Relaxed structures: AlN

In strained AlN, one N atom in 18 was replaced by C, O or Se. All runs used one cell of 36 atoms, in which the atoms and the lattice normal to the strained plane relaxed.

AlN (P63mc), under +0.75% of biaxial strain in the (0001) plane, relaxed in PBEsol (VASP):
{"group": "P6_3mc", "cell": {"a": 3.138, "c": 4.959}, "sites": [["Al", "2b", "1/3", "2/3", 0.9978], ["N", "2b", "1/3", "2/3", 0.3822]]}

C substituting for N in AlN (P63mc), under +0.75% of biaxial strain in the (0001) plane, 1 in 18, spin-polarized, relaxed in PBEsol (VASP):
{"group": "R3m", "cell": {"a": 9.415, "c": 14.886}, "sites": [["Al", "3a", 0, 0, 0.2739], ["Al", "3a", 0, 0, 0.6083], ["Al", "3a", 0, 0, 0.9445], ["Al", "9b", 0.1039, 0.552, 0.1099], ["Al", "9b", 0.1102, 0.5551, 0.7764], ["Al", "9b", 0.1107, 0.2214, 0.7771], ["Al", "18c", 0.0005, 0.3338, 0.6108], ["C", "3a", 0, 0, 0.4101], ["N", "3a", 0, 0, 0.0726], ["N", "3a", 0, 0, 0.7376], ["N", "9b", 0.1096, 0.5548, 0.2387], ["N", "9b", 0.1102, 0.5551, 0.905], ["N", "9b", 0.1109, 0.2218, 0.9055], ["N", "18c", 0.0003, 0.3365, 0.4051]]}

O substituting for N in AlN (P63mc), under +0.75% of biaxial strain in the (0001) plane, 1 in 18, relaxed in PBEsol (VASP):
{"group": "R3m", "cell": {"a": 9.415, "c": 14.978}, "sites": [["Al", "3a", 0, 0, 0.2714], ["Al", "3a", 0, 0, 0.6107], ["Al", "3a", 0, 0, 0.9447], ["Al", "9b", 0.1075, 0.5538, 0.1121], ["Al", "9b", 0.1094, 0.5547, 0.7772], ["Al", "9b", 0.111, 0.222, 0.7773], ["Al", "18c", 0.0003, 0.3331, 0.9443], ["N", "3a", 0, 0, 0.0729], ["N", "3a", 0, 0, 0.7383], ["N", "9b", 0.1104, 0.5552, 0.9049], ["N", "9b", 0.1109, 0.5554, 0.2388], ["N", "9b", 0.111, 0.222, 0.905], ["N", "18c", 0.0002, 0.334, 0.0716], ["O", "3a", 0, 0, 0.4007]]}

Se substituting for N in AlN (P63mc), under +0.75% of biaxial strain in the (0001) plane, 1 in 18, spin-polarized, relaxed in PBEsol (VASP):
{"group": "R3m", "cell": {"a": 9.415, "c": 15.334}, "sites": [["Al", "3a", 0, 0, 0.2462], ["Al", "3a", 0, 0, 0.6109], ["Al", "3a", 0, 0, 0.9466], ["Al", "9b", 0.068, 0.534, 0.1214], ["Al", "9b", 0.1049, 0.5524, 0.7739], ["Al", "9b", 0.1093, 0.2187, 0.7795], ["Al", "18c", 0.0002, 0.332, 0.2794], ["N", "3a", 0, 0, 0.0751], ["N", "3a", 0, 0, 0.736], ["N", "9b", 0.1046, 0.5523, 0.8986], ["N", "9b", 0.1078, 0.5539, 0.2417], ["N", "9b", 0.1107, 0.5553, 0.5736], ["N", "18c", 0.0014, 0.3389, 0.4038], ["Se", "3a", 0, 0, 0.4001]]}
